Relaxed structures: PdAu2Ga

In PdAu2Ga, every Au atom was replaced by Ni, Ag or Cd. Each began in the structure of PdAu2Ga, and the atoms and the lattice relaxed within its symmetry.

PdAu2Ga (Fmmm), relaxed in PBEsol:
{"group": "Fmmm", "cell": {"a": 7.689, "b": 7.923, "c": 8.339}, "sites": [["Au", "8f", 0.25, 0.25, 0.25], ["Au", "8g", 0.1906, 0, 0], ["Ga", "8i", 0, 0, 0.2608], ["Pd", "8h", 0, 0.1922, 0.5]]}

PdAu2Ga (Fmmm), relaxed in HSE06:
{"group": "Fmmm", "cell": {"a": 7.742, "b": 8.035, "c": 8.39}, "sites": [["Au", "8f", 0.25, 0.25, 0.25], ["Au", "8g", 0.1887, 0, 0], ["Ga", "8i", 0, 0, 0.263], ["Pd", "8h", 0, 0.1905, 0.5]]}

PdAu2Ga (Fmmm), relaxed in HISS:
{"group": "Fmmm", "cell": {"a": 7.73, "b": 8.017, "c": 8.365}, "sites": [["Au", "8f", 0.25, 0.25, 0.25], ["Au", "8g", 0.1883, 0, 0], ["Ga", "8i", 0, 0, 0.2632], ["Pd", "8h", 0, 0.1899, 0.5]]}

PdAg2Ga (Fmmm), relaxed in PBEsol:
{"group": "Fmmm", "cell": {"a": 7.808, "b": 7.847, "c": 8.202}, "sites": [["Ag", "8f", 0.25, 0.25, 0.25], ["Ag", "8h", 0, 0.1988, 0], ["Ga", "8i", 0, 0, 0.2605], ["Pd", "8g", 0.1994, 0, 0.5]]}

PdAg2Ga (Fmmm), relaxed in HISS:
{"group": "Fmmm", "cell": {"a": 7.88, "b": 7.968, "c": 8.347}, "sites": [["Ag", "8f", 0.25, 0.25, 0.25], ["Ag", "8g", 0.1915, 0, 0], ["Ga", "8i", 0, 0, 0.2658], ["Pd", "8h", 0, 0.193, 0.5]]}

PdCd2Ga (Fmmm), unstable to distortion according to a learned potential, relaxed in PBEsol:
{"group": "Fmmm", "cell": {"a": 7.216, "b": 8.756, "c": 8.876}, "sites": [["Cd", "8f", 0.25, 0.25, 0.25], ["Cd", "8g", 0.1949, 0, 0], ["Ga", "8h", 0, 0.2089, 0.5], ["Pd", "8i", 0, 0, 0.2909]]}

PdCd2Ga (Fmmm), unstable to distortion according to a learned potential, relaxed in HSE06:
{"group": "Fmmm", "cell": {"a": 7.302, "b": 8.864, "c": 9.032}, "sites": [["Cd", "8f", 0.25, 0.25, 0.25], ["Cd", "8g", 0.1943, 0, 0], ["Ga", "8h", 0, 0.2068, 0.5], ["Pd", "8i", 0, 0, 0.2932]]}

PdCd2Ga (Fmmm), unstable to distortion according to a learned potential, relaxed in HISS:
{"group": "Fmmm", "cell": {"a": 7.264, "b": 8.837, "c": 8.997}, "sites": [["Cd", "8f", 0.25, 0.25, 0.25], ["Cd", "8g", 0.1953, 0, 0], ["Ga", "8h", 0, 0.208, 0.5], ["Pd", "8i", 0, 0, 0.2927]]}

PdCd2Ga (Fmmm), held on the lattice of PdAu2Ga, relaxed in r2SCAN:
{"group": "Fmmm", "cell": {"a": 7.783, "b": 7.953, "c": 8.425}, "sites": [["Cd", "8f", 0.25, 0.25, 0.25], ["Cd", "8g", 0.2176, 0, 0], ["Ga", "8i", 0, 0, 0.2684], ["Pd", "8h", 0, 0.2216, 0.5]]}

PdCd2Ga (Fmmm), held on the lattice of PdAu2Ga, relaxed in PBEsol:
{"group": "Fmmm", "cell": {"a": 7.689, "b": 7.923, "c": 8.339}, "sites": [["Cd", "8f", 0.25, 0.25, 0.25], ["Cd", "8g", 0.2181, 0, 0], ["Ga", "8i", 0, 0, 0.2681], ["Pd", "8h", 0, 0.2225, 0.5]]}

PdCd2Ga (Fmmm), held on the lattice of PdAu2Ga, relaxed in HISS:
{"group": "Fmmm", "cell": {"a": 7.727, "b": 8.02, "c": 8.365}, "sites": [["Cd", "8f", 0.25, 0.25, 0.25], ["Cd", "8g", 0.2209, 0, 0], ["Ga", "8i", 0, 0, 0.2693], ["Pd", "8h", 0, 0.2259, 0.5]]}
